Crystal record: Zr2Pd4ZnAl (P-3m1)

The starting structure is a calculated one from the Open Quantum Materials Database.

Structure relaxed by r2SCAN in our DFT code. Also run on that structure: the hybrid HSE06 (our DFT code). Relaxed separately: PBEsol (our DFT code) and the machine-learned potential PET-OMat-S.

Computing times, on virtual CPUs of a shared AMD EPYC server
Method | k-points | One run
r2SCAN (our DFT code) | 10×10×5 | 53 s on 1 CPU
r2SCAN (VASP) | 10×10×5 | not given
PBEsol (our DFT code) | 10×10×5 | 38 s on 1 CPU
r2SCAN (our DFT code, second run) | 10×10×5 | 36 s on 1 CPU
HSE06 (our DFT code) | 10×10×5 | 44 s on 12 CPUs
PET-OMat-S | n/a | under 1 s on 1 CPU
One run is the wall time to compute the 8-atom cell from scratch, at fixed geometry with those k-points, plus any analysis of its bands, orbitals and charges, which differs between methods.

HSE06 tends to make a metal's bands too wide and its moments too large, so a GGA is often nearer to measurement. The density of states is a broadened average over interpolated bands, and can be 20% or more from the value at the Fermi level itself.

The crystal is trigonal (P-3m1). Its primitive cell in fractional coordinates:
a, b, c = 4.282, 4.282, 8.57 Å; α, β, γ = 90°, 90°, 120°
Al 0 0 0.5
Zn 0 0 0
Zr 0.3333 0.6667 0.2487
Zr 0.6667 0.3333 0.7513
Pd 0.3333 0.6667 0.5858
Pd 0.6667 0.3333 0.4142
Pd 0.3333 0.6667 0.9127
Pd 0.6667 0.3333 0.0873

At 0 K, PBEsol finds no imaginary vibration at the zone centre.

Property | r2SCAN | HSE06 | PBEsol | PET-OMat-S
Formation energy (eV/atom) | −0.770 | n/a | −0.750 | −0.753
Volume per atom (Å³) | 17.01 | n/a | 16.68 | 17.35
Bulk modulus (GPa) | n/a | n/a | 160 | 139
Density of states at E_F (states/eV per atom) | 0.61 | 0.54 | 0.64 | n/a
Shear modulus (GPa) | n/a | n/a | 50 | 45
Debye temperature from elasticity (K) | n/a | n/a | 313 | 301
Highest phonon at Γ (cm⁻¹) | n/a | n/a | 320 | 304

It has no band gap in r2SCAN. It has none in HSE06 either.